Relaxed structures: Zn2SiO4

In Zn2SiO4, one Zn atom in 8 was replaced by As, Sn or Te. All runs used one cell of 28 atoms, in which the atoms and the lattice relaxed.

Zn2SiO4 (I-42d), relaxed in PBEsol:
{"group": "I-42d", "cell": {"a": 7.019, "c": 6.427}, "sites": [["O", "16e", 0.0152, 0.6942, 0.3925], ["Si", "4a", 0, 0, 0], ["Zn", "8d", 0.1568, 0.25, 0.625]]}

As substituting for Zn in Zn2SiO4 (I-42d), 1 in 8, spin-polarized, relaxed in PBEsol:
28
Lattice="-0.0954 0.0117 6.3969 -7.1264 0.0153 0.104 0.0153 -7.1796 -0.013" pbc="T T T"
Si -0.055 -0.094 0.038
O -1.39 -3.727 0.701
O -5.893 -3.3 0.78
Zn -4.639 -1.746 0.792
Zn -2.392 -5.409 0.877
O -1.361 -7.088 0.963
O -5.798 -0.197 1.024
Si -0.077 -3.546 1.676
O -3.392 -2.219 2.191
O -3.701 -4.934 2.279
Zn -5.363 -5.997 2.421
Zn -1.813 -1.136 2.429
O -7.036 -4.932 2.634
O -0.207 -2.2 2.585
Si -3.601 -3.536 3.17
O -2.227 -7.051 3.822
O -4.992 -0.051 3.946
Zn -1.221 -5.371 3.957
O -4.953 -3.308 4.022
O -2.234 -3.702 4.094
Zn -6.033 -1.737 4.105
Si -3.574 -0.003 4.794
O -0.254 -1.371 5.436
O -7.171 -5.828 5.63
Zn -1.871 -2.504 5.594
O -3.548 -5.84 5.71
O -3.492 -1.38 5.7
As -5.502 -4.871 6.033

Sn substituting for Zn in Zn2SiO4 (I-42d), 1 in 8, relaxed in PBEsol:
28
Lattice="-0.1037 0 6.5111 -7.1429 0 0.1125 0 -7.1315 0" pbc="T T T"
Si -0.067 -0.065 0.019
O -1.344 -3.695 0.764
Zn -4.686 -1.688 0.846
Zn -2.352 -5.38 0.908
O -1.354 -7.072 1.024
O -5.806 -3.287 1.031
O -5.779 -0.052 0.982
Si -0.04 -3.517 1.772
O -3.406 -2.193 2.223
O -3.72 -4.933 2.307
Zn -5.396 -5.978 2.526
Zn -1.825 -1.132 2.47
O -7.072 -4.933 2.745
O -0.243 -2.193 2.717
Si -3.609 -3.517 3.168
O -2.295 -7.072 3.916
Zn -1.297 -5.38 4.031
O -4.987 -3.287 4.021
O -5.013 -0.052 4.07
O -2.305 -3.695 4.175
Zn -6.106 -1.688 4.206
Si -3.582 -0.065 4.921
O -0.215 -5.869 5.573
O -0.217 -1.446 5.63
Zn -1.876 -2.544 5.725
Sn -5.448 -4.665 5.782
O -3.536 -1.446 5.821
O -3.538 -5.869 5.878

Sn substituting for Zn in Zn2SiO4 (I-42d), 1 in 8, relaxed in r2SCAN:
28
Lattice="-0.1093 0 6.5428 -7.1314 0 0.1194 0 -7.1164 0" pbc="T T T"
Si -0.06 -0.067 0.019
O -1.335 -3.689 0.768
Zn -2.358 -5.37 0.905
Zn -4.672 -1.688 0.863
O -1.346 -7.06 1.014
O -5.778 -0.056 0.999
O -5.807 -3.279 1.066
Si -0.049 -3.511 1.785
O -3.39 -2.198 2.237
O -3.707 -4.919 2.323
Zn -5.39 -5.966 2.543
Zn -1.824 -1.109 2.483
O -0.258 -2.198 2.73
O -7.072 -4.919 2.764
Si -3.599 -3.511 3.182
O -2.301 -7.06 3.953
O -4.972 -3.279 4.021
Zn -1.289 -5.37 4.062
O -5.001 -0.056 4.088
O -2.312 -3.689 4.199
Zn -6.107 -1.688 4.223
Si -3.588 -0.067 4.948
O -0.201 -5.865 5.604
O -0.215 -1.437 5.659
Sn -5.444 -4.62 5.814
Zn -1.879 -2.54 5.755
O -3.556 -5.865 5.905
O -3.542 -1.437 5.851

Te substituting for Zn in Zn2SiO4 (I-42d), 1 in 8, relaxed in PBEsol (doubtful: the result may have an error that comes from the set-up or the analysis):
28
Lattice="-0.1226 0.0147 6.3681 -7.1651 -0.0645 0.1353 -0.0662 -7.3348 -0.0181" pbc="T T T"
Si -0.102 -0.192 0.067
O -1.356 -3.866 0.676
Zn -4.664 -1.834 0.801
Zn -2.403 -5.52 0.908
O -5.949 -3.37 0.912
O -1.478 -7.254 0.985
O -5.911 -0.402 1.107
Si -0.115 -3.599 1.742
O -3.339 -2.342 2.104
Zn -5.459 -6.149 2.343
O -3.734 -5.035 2.28
Zn -1.88 -1.144 2.446
O -0.321 -2.255 2.631
O -7.133 -5.069 2.732
Si -3.648 -3.607 3.131
O -2.37 -7.193 3.814
Zn -1.347 -5.506 3.921
O -4.999 -3.272 3.914
O -5.048 -0.046 3.943
O -2.333 -3.825 4.126
Zn -6.114 -1.755 4.078
Si -3.627 -0.031 4.788
O -0.333 -1.442 5.41
O -0.2 -6.12 5.471
Zn -1.93 -2.597 5.578
O -3.683 -6.026 5.74
O -3.534 -1.412 5.683
Te -5.662 -5.096 6.102

Te substituting for Zn in Zn2SiO4 (I-42d), 1 in 8, relaxed in r2SCAN (doubtful: the result may have an error that comes from the set-up or the analysis):
28
Lattice="-0.1314 0.0149 6.4051 -7.1583 -0.0575 0.1462 -0.0591 -7.3186 -0.0182" pbc="T T T"
Si -0.096 -0.192 0.071
O -1.35 -3.858 0.685
Zn -4.654 -1.822 0.822
Zn -2.407 -5.512 0.903
O -5.957 -3.355 0.946
O -1.461 -7.243 0.981
O -5.913 -0.395 1.127
Si -0.125 -3.592 1.756
O -3.321 -2.344 2.112
O -3.716 -5.022 2.302
Zn -5.446 -6.133 2.375
Zn -1.877 -1.125 2.464
O -0.334 -2.262 2.649
O -7.133 -5.05 2.75
Si -3.635 -3.596 3.143
O -2.371 -7.181 3.851
O -4.986 -3.247 3.897
Zn -1.34 -5.491 3.953
O -5.038 -0.048 3.968
Zn -6.122 -1.753 4.11
O -2.339 -3.81 4.151
Si -3.633 -0.029 4.82
O -0.186 -6.106 5.517
O -0.335 -1.432 5.451
Zn -1.941 -2.591 5.617
O -3.547 -1.399 5.719
O -3.684 -6.017 5.766
Te -5.666 -5.056 6.154
